Relaxed structures: AgCuHgGeTe4

In AgCuHgGeTe4, one Ge atom in 4 was replaced by Ga, In or Sb. All runs used one cell of 32 atoms, in which the atoms and the lattice relaxed.

AgCuHgGeTe4 (I-4), relaxed in HSE06 (our DFT code):
{"group": "I-4", "cell": {"a": 6.296, "c": 12.298}, "sites": [["Ag", "2a", 0, 0, 0], ["Cu", "2b", 0, 0, 0.5], ["Ge", "2d", 0, 0.5, 0.75], ["Hg", "2c", 0, 0.5, 0.25], ["Te", "8g", 0.2203, 0.7448, 0.6204]]}

AgCuHgGeTe4 (I-4), relaxed in LDA (CP2K):
{"group": "I-4", "cell": {"a": 6.239, "c": 11.999}, "sites": [["Ag", "2a", 0, 0, 0], ["Cu", "2b", 0, 0, 0.5], ["Ge", "2d", 0, 0.5, 0.75], ["Hg", "2c", 0, 0.5, 0.25], ["Te", "8g", 0.2236, 0.749, 0.6169]]}

Ga substituting for Ge in AgCuHgGeTe4 (I-4), 1 in 4, relaxed in r2SCAN (our DFT code):
{"group": "I-4", "cell": {"a": 8.894, "c": 24.515}, "sites": [["Ag", "8g", 0.2489, 0.7506, 0.3742], ["Cu", "8g", 0.2474, 0.2504, 0.375], ["Ga", "2d", 0, 0.5, 0.75], ["Ge", "2a", 0, 0, 0], ["Ge", "2b", 0, 0, 0.5], ["Ge", "2c", 0, 0.5, 0.25], ["Hg", "4e", 0, 0, 0.2536], ["Hg", "4f", 0, 0.5, 0.502], ["Te", "8g", 0.0125, 0.2368, 0.4351], ["Te", "8g", 0.0137, 0.7356, 0.1847], ["Te", "8g", 0.0139, 0.2327, 0.9331], ["Te", "8g", 0.0143, 0.7336, 0.684]]}

Ga substituting for Ge in AgCuHgGeTe4 (I-4), 1 in 4, relaxed in PBEsol (our DFT code):
{"group": "I-4", "cell": {"a": 8.809, "c": 24.299}, "sites": [["Ag", "8g", 0.2487, 0.7508, 0.3745], ["Cu", "8g", 0.2473, 0.25, 0.3749], ["Ga", "2d", 0, 0.5, 0.75], ["Ge", "2a", 0, 0, 0], ["Ge", "2b", 0, 0, 0.5], ["Ge", "2c", 0, 0.5, 0.25], ["Hg", "4e", 0, 0, 0.2525], ["Hg", "4f", 0, 0.5, 0.5022], ["Te", "8g", 0.012, 0.2391, 0.4345], ["Te", "8g", 0.0128, 0.7375, 0.1838], ["Te", "8g", 0.0132, 0.2349, 0.9322], ["Te", "8g", 0.0133, 0.7355, 0.6836]]}

Ga substituting for Ge in AgCuHgGeTe4 (I-4), 1 in 4, relaxed in optPBE-vdW (VASP):
{"group": "I-4", "cell": {"a": 9.054, "c": 24.82}, "sites": [["Ag", "8g", 0.2487, 0.7506, 0.3743], ["Cu", "8g", 0.2474, 0.2499, 0.3749], ["Ga", "2d", 0, 0.5, 0.75], ["Ge", "2a", 0, 0, 0], ["Ge", "2b", 0, 0, 0.5], ["Ge", "2c", 0, 0.5, 0.25], ["Hg", "4e", 0, 0, 0.2532], ["Hg", "4f", 0, 0.5, 0.5021], ["Te", "8g", 0.0121, 0.237, 0.4347], ["Te", "8g", 0.0133, 0.7356, 0.1842], ["Te", "8g", 0.0134, 0.2328, 0.9325], ["Te", "8g", 0.0135, 0.7335, 0.6836]]}

Ga substituting for Ge in AgCuHgGeTe4 (I-4), 1 in 4, relaxed in HSE06 (our DFT code):
{"group": "I-4", "cell": {"a": 8.882, "c": 24.684}, "sites": [["Ag", "8g", 0.2486, 0.7506, 0.3742], ["Cu", "8g", 0.2468, 0.2504, 0.3749], ["Ga", "2d", 0, 0.5, 0.75], ["Ge", "2a", 0, 0, 0], ["Ge", "2b", 0, 0, 0.5], ["Ge", "2c", 0, 0.5, 0.25], ["Hg", "4e", 0, 0, 0.254], ["Hg", "4f", 0, 0.5, 0.5023], ["Te", "8g", 0.0112, 0.2364, 0.4363], ["Te", "8g", 0.0123, 0.7351, 0.1858], ["Te", "8g", 0.0127, 0.2319, 0.934], ["Te", "8g", 0.0132, 0.7337, 0.6845]]}

In substituting for Ge in AgCuHgGeTe4 (I-4), 1 in 4, relaxed in r2SCAN (our DFT code):
{"group": "I-4", "cell": {"a": 8.926, "c": 24.669}, "sites": [["Ag", "8g", 0.2464, 0.2524, 0.1245], ["Cu", "8g", 0.2431, 0.2541, 0.3766], ["Ge", "2a", 0, 0, 0], ["Ge", "2b", 0, 0, 0.5], ["Ge", "2c", 0, 0.5, 0.25], ["Hg", "4e", 0, 0, 0.2532], ["Hg", "4f", 0, 0.5, 0.5052], ["In", "2d", 0, 0.5, 0.75], ["Te", "8g", 0.011, 0.2402, 0.4373], ["Te", "8g", 0.0141, 0.7355, 0.185], ["Te", "8g", 0.0144, 0.7448, 0.6798], ["Te", "8g", 0.0151, 0.2303, 0.9324]]}

In substituting for Ge in AgCuHgGeTe4 (I-4), 1 in 4, relaxed in PBEsol (our DFT code):
{"group": "I-4", "cell": {"a": 8.838, "c": 24.455}, "sites": [["Ag", "8g", 0.247, 0.2526, 0.1242], ["Cu", "8g", 0.2431, 0.2538, 0.3765], ["Ge", "2a", 0, 0, 0], ["Ge", "2b", 0, 0, 0.5], ["Ge", "2c", 0, 0.5, 0.25], ["Hg", "4e", 0, 0, 0.252], ["Hg", "4f", 0, 0.5, 0.5053], ["In", "2d", 0, 0.5, 0.75], ["Te", "8g", 0.0106, 0.2427, 0.4366], ["Te", "8g", 0.013, 0.7375, 0.184], ["Te", "8g", 0.0136, 0.7466, 0.6794], ["Te", "8g", 0.0143, 0.2325, 0.9315]]}

In substituting for Ge in AgCuHgGeTe4 (I-4), 1 in 4, relaxed in optPBE-vdW (VASP):
{"group": "I-4", "cell": {"a": 9.082, "c": 24.988}, "sites": [["Ag", "8g", 0.2464, 0.2521, 0.1246], ["Cu", "8g", 0.2428, 0.2536, 0.3766], ["Ge", "2a", 0, 0, 0], ["Ge", "2b", 0, 0, 0.5], ["Ge", "2c", 0, 0.5, 0.25], ["Hg", "4e", 0, 0, 0.2529], ["Hg", "4f", 0, 0.5, 0.5052], ["In", "2d", 0, 0.5, 0.75], ["Te", "8g", 0.0102, 0.2405, 0.4368], ["Te", "8g", 0.0136, 0.7445, 0.6794], ["Te", "8g", 0.0139, 0.7356, 0.1844], ["Te", "8g", 0.0147, 0.2306, 0.9319]]}

In substituting for Ge in AgCuHgGeTe4 (I-4), 1 in 4, relaxed in HSE06 (our DFT code):
{"group": "I-4", "cell": {"a": 8.912, "c": 24.845}, "sites": [["Ag", "8g", 0.2468, 0.2528, 0.1246], ["Cu", "8g", 0.2433, 0.2543, 0.3764], ["Ge", "2a", 0, 0, 0], ["Ge", "2b", 0, 0, 0.5], ["Ge", "2c", 0, 0.5, 0.25], ["Hg", "4e", 0, 0, 0.2538], ["Hg", "4f", 0, 0.5, 0.5049], ["In", "2d", 0, 0.5, 0.75], ["Te", "8g", 0.0101, 0.2392, 0.4382], ["Te", "8g", 0.0125, 0.7352, 0.1861], ["Te", "8g", 0.0134, 0.2297, 0.9335], ["Te", "8g", 0.0136, 0.7444, 0.6805]]}

Sb substituting for Ge in AgCuHgGeTe4 (I-4), 1 in 4, relaxed in r2SCAN (our DFT code):
{"group": "I-4", "cell": {"a": 9.007, "c": 24.445}, "sites": [["Ag", "8g", 0.2452, 0.2508, 0.1234], ["Cu", "8g", 0.2446, 0.2542, 0.3771], ["Ge", "2a", 0, 0, 0], ["Ge", "2b", 0, 0, 0.5], ["Ge", "2c", 0, 0.5, 0.25], ["Hg", "4e", 0, 0, 0.2489], ["Hg", "4f", 0, 0.5, 0.5036], ["Sb", "2d", 0, 0.5, 0.75], ["Te", "8g", 0.0113, 0.238, 0.4364], ["Te", "8g", 0.014, 0.7338, 0.1841], ["Te", "8g", 0.0141, 0.7508, 0.6784], ["Te", "8g", 0.0152, 0.2315, 0.9333]]}

Sb substituting for Ge in AgCuHgGeTe4 (I-4), 1 in 4, relaxed in PBEsol (our DFT code):
{"group": "I-4", "cell": {"a": 8.924, "c": 24.178}, "sites": [["Ag", "8g", 0.2456, 0.2505, 0.1235], ["Cu", "8g", 0.2453, 0.2545, 0.377], ["Ge", "2a", 0, 0, 0], ["Ge", "2b", 0, 0, 0.5], ["Ge", "2c", 0, 0.5, 0.25], ["Hg", "4e", 0, 0, 0.2488], ["Hg", "4f", 0, 0.5, 0.5032], ["Sb", "2d", 0, 0.5, 0.75], ["Te", "8g", 0.0106, 0.2398, 0.4354], ["Te", "8g", 0.013, 0.7361, 0.1833], ["Te", "8g", 0.0134, 0.7524, 0.6777], ["Te", "8g", 0.0143, 0.2339, 0.9326]]}

Sb substituting for Ge in AgCuHgGeTe4 (I-4), 1 in 4, relaxed in optPBE-vdW (VASP):
{"group": "I-4", "cell": {"a": 9.175, "c": 24.688}, "sites": [["Ag", "8g", 0.2446, 0.2505, 0.1236], ["Cu", "8g", 0.2451, 0.254, 0.3773], ["Ge", "2a", 0, 0, 0], ["Ge", "2b", 0, 0, 0.5], ["Ge", "2c", 0, 0.5, 0.25], ["Hg", "4e", 0, 0, 0.2489], ["Hg", "4f", 0, 0.5, 0.5033], ["Sb", "2d", 0, 0.5, 0.75], ["Te", "8g", 0.0106, 0.2375, 0.4357], ["Te", "8g", 0.0133, 0.7497, 0.6779], ["Te", "8g", 0.014, 0.734, 0.1836], ["Te", "8g", 0.0144, 0.2317, 0.9329]]}

Sb substituting for Ge in AgCuHgGeTe4 (I-4), 1 in 4, relaxed in HSE06 (our DFT code):
{"group": "I-4", "cell": {"a": 8.973, "c": 24.732}, "sites": [["Ag", "8g", 0.2457, 0.2507, 0.1233], ["Cu", "8g", 0.2453, 0.2544, 0.377], ["Ge", "2a", 0, 0, 0], ["Ge", "2b", 0, 0, 0.5], ["Ge", "2c", 0, 0.5, 0.25], ["Hg", "4e", 0, 0, 0.2487], ["Hg", "4f", 0, 0.5, 0.5029], ["Sb", "2d", 0, 0.5, 0.75], ["Te", "8g", 0.0104, 0.2367, 0.4372], ["Te", "8g", 0.0123, 0.7331, 0.1851], ["Te", "8g", 0.0129, 0.7509, 0.6799], ["Te", "8g", 0.0136, 0.231, 0.9345]]}

Sb substituting for Ge in AgCuHgGeTe4 (I-4), 1 in 4, relaxed in LDA (CP2K):
{"group": "I-4", "cell": {"a": 8.874, "c": 24.158}, "sites": [["Ag", "8g", 0.2453, 0.2508, 0.1234], ["Cu", "8g", 0.245, 0.2547, 0.3771], ["Ge", "2a", 0, 0, 0], ["Ge", "2b", 0, 0, 0.5], ["Ge", "2c", 0, 0.5, 0.25], ["Hg", "4e", 0, 0, 0.2489], ["Hg", "4f", 0, 0.5, 0.5035], ["Sb", "2d", 0, 0.5, 0.75], ["Te", "8g", 0.0105, 0.2401, 0.4359], ["Te", "8g", 0.0129, 0.7359, 0.1836], ["Te", "8g", 0.0131, 0.753, 0.6777], ["Te", "8g", 0.0142, 0.2336, 0.9328]]}
